Relaxed structures: WSSe

The amount of Bi in a sheet of WSSe was varied, by putting it in place of one Se atom in cells of 36, 21 and 12 atoms. In each cell the atoms and the in-plane lattice relaxed.

Bi substituting for Se in a sheet of WSSe, 8.33% Bi, relaxed in r2SCAN (VASP):
36
Lattice="-9.751 5.6297 0 0 -11.2595 0 0 0 16.2624" pbc="T T F"
S -1.622 -10.316 6.506
S -3.255 -7.503 6.504
S -0.003 -7.512 6.506
S -8.126 -4.691 6.526
S -4.879 -4.686 6.506
S -1.625 -4.691 6.498
S -6.498 -1.882 6.506
S -3.245 -1.874 6.504
S -8.126 0.933 6.504
S -4.875 0.938 6.498
S -9.745 3.753 6.506
S -6.507 3.753 6.506
W -8.126 -6.553 8.036
W -4.881 -6.565 8.029
W -1.628 -6.565 8.027
W -9.738 -3.76 8.036
W -6.513 -3.76 8.036
W -3.247 -3.752 8.027
W -0.001 -3.757 8.027
W -8.126 -0.945 8.029
W -4.873 -0.936 8.027
W -1.62 -0.935 8.029
W -6.5 1.873 8.027
W -3.254 1.878 8.027
Se -3.253 -7.505 9.723
Se -0.001 -7.503 9.727
Se -4.872 -4.693 9.727
Se -1.625 -4.691 9.725
Se -6.5 -1.873 9.727
Se -3.247 -1.875 9.723
Se -0.003 -1.879 9.727
Se -8.126 0.935 9.723
Se -4.875 0.938 9.725
Se -1.628 0.937 9.727
Se -6.498 3.751 9.727
Bi -8.126 -4.691 10.22

Bi substituting for Se in a sheet of WSSe, 8.33% Bi, relaxed in PBEsol (GPAW):
36
Lattice="-9.6214 5.5549 0 0 -11.1098 0 0 0 16.2624" pbc="T T F"
S -1.599 -10.177 6.495
S -3.213 -7.403 6.495
S -0.004 -7.414 6.495
S -8.018 -4.629 6.506
S -4.815 -4.622 6.495
S -1.604 -4.629 6.489
S -6.41 -1.859 6.495
S -3.202 -1.848 6.495
S -8.018 0.919 6.495
S -4.811 0.926 6.489
S -9.613 3.704 6.495
S -6.423 3.704 6.495
W -8.018 -6.464 8.032
W -4.818 -6.476 8.029
W -1.606 -6.479 8.026
W -9.607 -3.712 8.032
W -6.429 -3.712 8.032
W -3.204 -3.702 8.026
W 0 -3.706 8.026
W -8.018 -0.934 8.029
W -4.808 -0.924 8.026
W -1.596 -0.922 8.029
W -6.414 1.848 8.026
W -3.21 1.853 8.026
Se -3.21 -7.405 9.734
Se 0.001 -7.405 9.74
Se -4.809 -4.63 9.74
Se -1.604 -4.629 9.736
Se -0.002 -1.852 9.74
Se -6.415 -1.85 9.74
Se -3.204 -1.85 9.734
Se -8.018 0.922 9.734
Se -4.811 0.926 9.736
Se -1.605 0.925 9.74
Se -6.413 3.703 9.74
Bi -8.018 -4.629 10.233

Bi substituting for Se in a sheet of WSSe, 14.3% Bi, spin-polarized, relaxed in r2SCAN (VASP):
21
Lattice="-8.1277 2.8155 0 1.6255 -8.4466 0 0 0 16.2624" pbc="T T F"
S -0.001 -7.505 6.496
S -4.877 -4.693 6.504
S -1.633 -4.689 6.495
S -6.501 -1.885 6.495
S -3.248 -1.877 6.496
S 0.006 -1.872 6.495
S -4.879 0.936 6.496
W -1.632 -6.566 8.019
W -6.489 -3.766 8.019
W -3.268 -3.76 8.019
W 0 -3.754 8.012
W -4.877 -0.946 8.019
W -1.619 -0.935 8.019
W -6.499 1.895 8.019
Se 0.001 -7.511 9.716
Se -1.629 -4.692 9.714
Se -6.501 -1.88 9.714
Se -3.254 -1.876 9.716
Se 0.002 -1.875 9.714
Se -4.874 0.941 9.716
Bi -4.877 -4.693 10.222

Bi substituting for Se in a sheet of WSSe, 14.3% Bi, spin-polarized, relaxed in PBEsol (GPAW):
21
Lattice="-8.0148 2.7764 0 1.603 -8.3292 0 0 0 16.2624" pbc="T T F"
S 0.001 -7.4 6.485
S -4.809 -4.627 6.487
S -1.611 -4.624 6.484
S -6.41 -1.86 6.484
S -3.203 -1.854 6.485
S 0.007 -1.845 6.484
S -4.813 0.924 6.485
W -1.609 -6.475 8.019
W -6.398 -3.713 8.017
W -3.222 -3.708 8.017
W 0 -3.702 8.01
W -4.809 -0.932 8.019
W -1.597 -0.922 8.019
W -6.409 1.868 8.017
Se 0.003 -7.407 9.73
Se -1.607 -4.627 9.728
Se -6.41 -1.855 9.728
Se -3.211 -1.852 9.73
Se 0.003 -1.848 9.728
Se -4.807 0.93 9.73
Bi -4.809 -4.627 10.233

Bi substituting for Se in a sheet of WSSe, 25% Bi, spin-polarized, relaxed in r2SCAN (VASP):
12
Lattice="6.5107 0 0 -3.2553 5.6384 0 0 0 16.2624" pbc="T T F"
S 1.628 0.94 6.47
S 4.883 0.946 6.488
S -0.005 3.756 6.488
S 3.26 3.756 6.488
W 0.03 1.862 7.999
W 3.226 1.862 7.999
W -1.628 4.733 7.999
W 1.628 4.699 8.005
Se 4.883 0.933 9.69
Se 0.006 3.762 9.69
Se 3.25 3.762 9.69
Bi 1.628 0.94 10.206

Bi substituting for Se in a sheet of WSSe, 25% Bi, spin-polarized, relaxed in PBEsol (GPAW):
12
Lattice="6.4174 0 0 -3.2087 5.5576 0 0 0 16.2624" pbc="T T F"
S 1.604 0.926 6.456
S 4.813 0.933 6.475
S -0.006 3.702 6.475
S 3.215 3.702 6.475
W 0.025 1.838 7.996
W 3.184 1.838 7.996
W 1.604 4.631 8.007
W -1.604 4.66 7.996
Se 4.813 0.919 9.707
Se 0.006 3.709 9.707
Se 3.203 3.709 9.707
Bi 1.604 0.926 10.21
